Ti3VCrN5 (R3m)

The starting structure is that of TiN (Fm-3m), with 1/5 of the Ti replaced by V and 1/5 of the Ti replaced by Cr in one ordered arrangement.

Our DFT code relaxed the cell in PBEsol, with our DFT code's soft PAW datasets, plane waves to 420 eV, Gaussian smearing of 0.1 eV. A copy was also relaxed with the hybrid HSE06 (our DFT code) and the machine-learned potential PET-OMat-S.

Computing times, on virtual CPUs of a shared AMD EPYC server
Method | k-points | One run
PBEsol (our DFT code) | 12×12×12 | 2.1 min on 2 CPUs
MGGAC (VASP) | 12×12×12 | not given
r2SCAN (our DFT code) | 12×12×12 | 1.9 min on 2 CPUs
HSE06 (our DFT code) | 11×11×11 | 2.3 min on 16 CPUs
PET-OMat-S | n/a | under 1 s on 1 CPU
One run is the wall time to compute the 10-atom cell from scratch, at fixed geometry with those k-points, plus any analysis of its bands, orbitals and charges, which differs between methods.

HSE06 tends to make a metal's bands too wide and its moments too large, so a GGA is often nearer to measurement. Bulk Ti3VCrN5 was computed with parallel spins. At its relaxed geometry under PBEsol, the lower of two antiparallel starts ends within 15 meV per magnetic atom, so the true order is left open.

Method | Formation energy (eV/atom) | Spin moment per atom (μB) | Volume per atom (Å³) | Bulk modulus (GPa)
PBEsol | −1.495 | 0.20 | 8.93 | n/a
HSE06 | n/a | 0.38 | n/a | n/a
PET-OMat-S | −1.361 | n/a | 9.26 | 253

It has no band gap in PBEsol, and the states at the Fermi level are mainly Ti d and V d. It has none in HSE06 either. The hybrid HSE12s in our DFT code has no result, as its electronic state failed the program's own checks. PBEsol+DMFT in the program w2dynamics has no result, as it moved more charge than its fixed density allows.

At 0 K, r2SCAN in our DFT code finds no imaginary vibration at the zone centre, though PET-OMat-S finds it unstable, with imaginary vibration in a supercell of 40 atoms (down to 163i cm⁻¹).

The crystal is trigonal (R3m). Its primitive cell in POSCAR format:
Ti3VCrN5
1.0
2.9538 0 0
1.4769 -2.558 0
-1.4769 0.8527 -11.8173
N Ti V Cr
5 3 1 1
Direct
0.7005 0.7005 0.1016
0.1024 0.1024 0.3071
0.4988 0.4988 0.4964
0.8998 0.8998 0.6993
0.2988 0.2988 0.8963
0.9992 0.9992 0.9976
0.4018 0.4018 0.2055
0.1994 0.1994 0.5981
0.5993 0.5993 0.798
0.8 0.8 0.4001